Relaxed structures: Ga6P5As

Shear strain was applied to Ga6P5As between [0001] and [1-100]. The strain is the decrease of the right angle between them, in hundredths of a radian. Only the atoms relaxed in the strained cells.

Ga6P5As (P3m1), relaxed in r2SCAN (our DFT code):
{"group": "P3m1", "cell": {"a": 3.867, "c": 19.138}, "sites": [["As", "1b", "1/3", "2/3", 0.4576], ["Ga", "1b", "1/3", "2/3", 0.3295], ["Ga", "1b", "1/3", "2/3", 0.6689], ["Ga", "1b", "1/3", "2/3", 0.9993], ["Ga", "1c", "2/3", "1/3", 0.1645], ["Ga", "1c", "2/3", "1/3", 0.5041], ["Ga", "1c", "2/3", "1/3", 0.8341], ["P", "1b", "1/3", "2/3", 0.1232], ["P", "1b", "1/3", "2/3", 0.7928], ["P", "1c", "2/3", "1/3", 0.2885], ["P", "1c", "2/3", "1/3", 0.6276], ["P", "1c", "2/3", "1/3", 0.958]]}

Ga6P5As (P3m1), relaxed in PBEsol (our DFT code):
{"group": "P3m1", "cell": {"a": 3.858, "c": 19.085}, "sites": [["As", "1b", "1/3", "2/3", 0.4575], ["Ga", "1b", "1/3", "2/3", 0.3293], ["Ga", "1b", "1/3", "2/3", 0.669], ["Ga", "1b", "1/3", "2/3", 0.9992], ["Ga", "1c", "2/3", "1/3", 0.1644], ["Ga", "1c", "2/3", "1/3", 0.5043], ["Ga", "1c", "2/3", "1/3", 0.8341], ["P", "1b", "1/3", "2/3", 0.1232], ["P", "1b", "1/3", "2/3", 0.7929], ["P", "1c", "2/3", "1/3", 0.2884], ["P", "1c", "2/3", "1/3", 0.6278], ["P", "1c", "2/3", "1/3", 0.958]]}

Ga6P5As (P3m1), relaxed in WC (GPAW):
{"group": "P3m1", "cell": {"a": 3.888, "c": 19.224}, "sites": [["As", "1b", "1/3", "2/3", 0.4575], ["Ga", "1b", "1/3", "2/3", 0.3295], ["Ga", "1b", "1/3", "2/3", 0.6689], ["Ga", "1b", "1/3", "2/3", 0.9993], ["Ga", "1c", "2/3", "1/3", 0.1645], ["Ga", "1c", "2/3", "1/3", 0.504], ["Ga", "1c", "2/3", "1/3", 0.8341], ["P", "1b", "1/3", "2/3", 0.1232], ["P", "1b", "1/3", "2/3", 0.7929], ["P", "1c", "2/3", "1/3", 0.2885], ["P", "1c", "2/3", "1/3", 0.6277], ["P", "1c", "2/3", "1/3", 0.958]]}

Ga6P5As (P3m1), +2.25% shear strain between [0001] and [1-100], relaxed in r2SCAN (our DFT code):
{"group": "Cm", "cell": {"a": 6.698, "b": 3.867, "c": 19.139, "beta": 91.29}, "sites": [["As", "2a", 0.1653, 0.5, 0.4576], ["Ga", "2a", 0.167, 0.5, 0.6689], ["Ga", "2a", 0.1675, 0.5, 0.9993], ["Ga", "2a", 0.1681, 0.5, 0.3295], ["Ga", "2a", 0.3339, 0, 0.5041], ["Ga", "2a", 0.3341, 0, 0.8341], ["Ga", "2a", 0.3344, 0, 0.1645], ["P", "2a", 0.1658, 0.5, 0.7928], ["P", "2a", 0.1662, 0.5, 0.1232], ["P", "2a", 0.3321, 0, 0.6276], ["P", "2a", 0.3325, 0, 0.958], ["P", "2a", 0.3331, 0, 0.2885]]}

Ga6P5As (P3m1), +2.25% shear strain between [0001] and [1-100], relaxed in PBEsol (our DFT code):
{"group": "Cm", "cell": {"a": 6.683, "b": 3.858, "c": 19.086, "beta": 91.29}, "sites": [["As", "2a", 0.1653, 0.5, 0.4575], ["Ga", "2a", 0.167, 0.5, 0.669], ["Ga", "2a", 0.1675, 0.5, 0.9992], ["Ga", "2a", 0.1682, 0.5, 0.3293], ["Ga", "2a", 0.3339, 0, 0.5043], ["Ga", "2a", 0.3341, 0, 0.8341], ["Ga", "2a", 0.3345, 0, 0.1644], ["P", "2a", 0.1658, 0.5, 0.7929], ["P", "2a", 0.1662, 0.5, 0.1232], ["P", "2a", 0.3319, 0, 0.6278], ["P", "2a", 0.3325, 0, 0.958], ["P", "2a", 0.3331, 0, 0.2883]]}

Ga6P5As (P3m1), +2.25% shear strain between [0001] and [1-100], relaxed in WC (GPAW):
{"group": "Cm", "cell": {"a": 6.734, "b": 3.888, "c": 19.226, "beta": 91.29}, "sites": [["As", "2a", 0.1653, 0.5, 0.4575], ["Ga", "2a", 0.167, 0.5, 0.6689], ["Ga", "2a", 0.1675, 0.5, 0.9993], ["Ga", "2a", 0.1683, 0.5, 0.3295], ["Ga", "2a", 0.3339, 0, 0.504], ["Ga", "2a", 0.3341, 0, 0.8341], ["Ga", "2a", 0.3346, 0, 0.1645], ["P", "2a", 0.1657, 0.5, 0.7929], ["P", "2a", 0.1662, 0.5, 0.1232], ["P", "2a", 0.3319, 0, 0.6277], ["P", "2a", 0.3324, 0, 0.958], ["P", "2a", 0.3331, 0, 0.2885]]}

Ga6P5As (P3m1), +4.5% shear strain between [0001] and [1-100], relaxed in r2SCAN (our DFT code):
{"group": "Cm", "cell": {"a": 6.699, "b": 3.867, "c": 19.143, "beta": 92.58}, "sites": [["As", "2a", 0.1642, 0.5, 0.4576], ["Ga", "2a", 0.1673, 0.5, 0.6689], ["Ga", "2a", 0.1682, 0.5, 0.9993], ["Ga", "2a", 0.1694, 0.5, 0.3295], ["Ga", "2a", 0.3346, 0, 0.5041], ["Ga", "2a", 0.3349, 0, 0.8341], ["Ga", "2a", 0.3357, 0, 0.1645], ["P", "2a", 0.1652, 0.5, 0.7928], ["P", "2a", 0.166, 0.5, 0.1232], ["P", "2a", 0.3306, 0, 0.6276], ["P", "2a", 0.3315, 0, 0.958], ["P", "2a", 0.3327, 0, 0.2885]]}

Ga6P5As (P3m1), +4.5% shear strain between [0001] and [1-100], relaxed in PBEsol (our DFT code):
{"group": "Cm", "cell": {"a": 6.684, "b": 3.858, "c": 19.09, "beta": 92.58}, "sites": [["As", "2a", 0.1641, 0.5, 0.4575], ["Ga", "2a", 0.1671, 0.5, 0.669], ["Ga", "2a", 0.1683, 0.5, 0.9993], ["Ga", "2a", 0.1697, 0.5, 0.3293], ["Ga", "2a", 0.3346, 0, 0.5043], ["Ga", "2a", 0.3349, 0, 0.8341], ["Ga", "2a", 0.3359, 0, 0.1644], ["P", "2a", 0.165, 0.5, 0.7929], ["P", "2a", 0.166, 0.5, 0.1231], ["P", "2a", 0.3303, 0, 0.6278], ["P", "2a", 0.3314, 0, 0.958], ["P", "2a", 0.3328, 0, 0.2883]]}

Ga6P5As (P3m1), +4.5% shear strain between [0001] and [1-100], relaxed in WC (GPAW):
{"group": "Cm", "cell": {"a": 6.736, "b": 3.888, "c": 19.23, "beta": 92.58}, "sites": [["As", "2a", 0.1641, 0.5, 0.4575], ["Ga", "2a", 0.1671, 0.5, 0.6689], ["Ga", "2a", 0.1683, 0.5, 0.9993], ["Ga", "2a", 0.1697, 0.5, 0.3295], ["Ga", "2a", 0.3347, 0, 0.504], ["Ga", "2a", 0.335, 0, 0.8341], ["Ga", "2a", 0.3359, 0, 0.1645], ["P", "2a", 0.165, 0.5, 0.7929], ["P", "2a", 0.1659, 0.5, 0.1232], ["P", "2a", 0.3302, 0, 0.6277], ["P", "2a", 0.3314, 0, 0.958], ["P", "2a", 0.3327, 0, 0.2885]]}

Ga6P5As (P3m1), +6.75% shear strain between [0001] and [1-100], relaxed in r2SCAN (our DFT code):
{"group": "Cm", "cell": {"a": 6.701, "b": 3.867, "c": 19.149, "beta": 93.87}, "sites": [["As", "2a", 0.1634, 0.5, 0.4575], ["Ga", "2a", 0.1673, 0.5, 0.6689], ["Ga", "2a", 0.1688, 0.5, 0.9993], ["Ga", "2a", 0.1706, 0.5, 0.3295], ["Ga", "2a", 0.3354, 0, 0.5041], ["Ga", "2a", 0.3358, 0, 0.8342], ["Ga", "2a", 0.337, 0, 0.1646], ["P", "2a", 0.1647, 0.5, 0.7928], ["P", "2a", 0.1659, 0.5, 0.1232], ["P", "2a", 0.3289, 0, 0.6276], ["P", "2a", 0.3303, 0, 0.9579], ["P", "2a", 0.332, 0, 0.2884]]}

Ga6P5As (P3m1), +6.75% shear strain between [0001] and [1-100], relaxed in PBEsol (our DFT code):
{"group": "Cm", "cell": {"a": 6.686, "b": 3.858, "c": 19.096, "beta": 93.87}, "sites": [["As", "2a", 0.1631, 0.5, 0.4574], ["Ga", "2a", 0.1671, 0.5, 0.669], ["Ga", "2a", 0.1689, 0.5, 0.9993], ["Ga", "2a", 0.1711, 0.5, 0.3293], ["Ga", "2a", 0.3355, 0, 0.5043], ["Ga", "2a", 0.3359, 0, 0.8342], ["Ga", "2a", 0.3373, 0, 0.1644], ["P", "2a", 0.1645, 0.5, 0.7929], ["P", "2a", 0.1659, 0.5, 0.1231], ["P", "2a", 0.3284, 0, 0.6277], ["P", "2a", 0.3301, 0, 0.958], ["P", "2a", 0.3323, 0, 0.2883]]}

Ga6P5As (P3m1), +6.75% shear strain between [0001] and [1-100], relaxed in WC (GPAW):
{"group": "Cm", "cell": {"a": 6.738, "b": 3.888, "c": 19.236, "beta": 93.87}, "sites": [["As", "2a", 0.1633, 0.5, 0.4574], ["Ga", "2a", 0.1671, 0.5, 0.6689], ["Ga", "2a", 0.1689, 0.5, 0.9993], ["Ga", "2a", 0.1711, 0.5, 0.3295], ["Ga", "2a", 0.3356, 0, 0.5041], ["Ga", "2a", 0.336, 0, 0.8341], ["Ga", "2a", 0.3374, 0, 0.1645], ["P", "2a", 0.1644, 0.5, 0.7928], ["P", "2a", 0.1658, 0.5, 0.1232], ["P", "2a", 0.3283, 0, 0.6276], ["P", "2a", 0.33, 0, 0.958], ["P", "2a", 0.3322, 0, 0.2884]]}
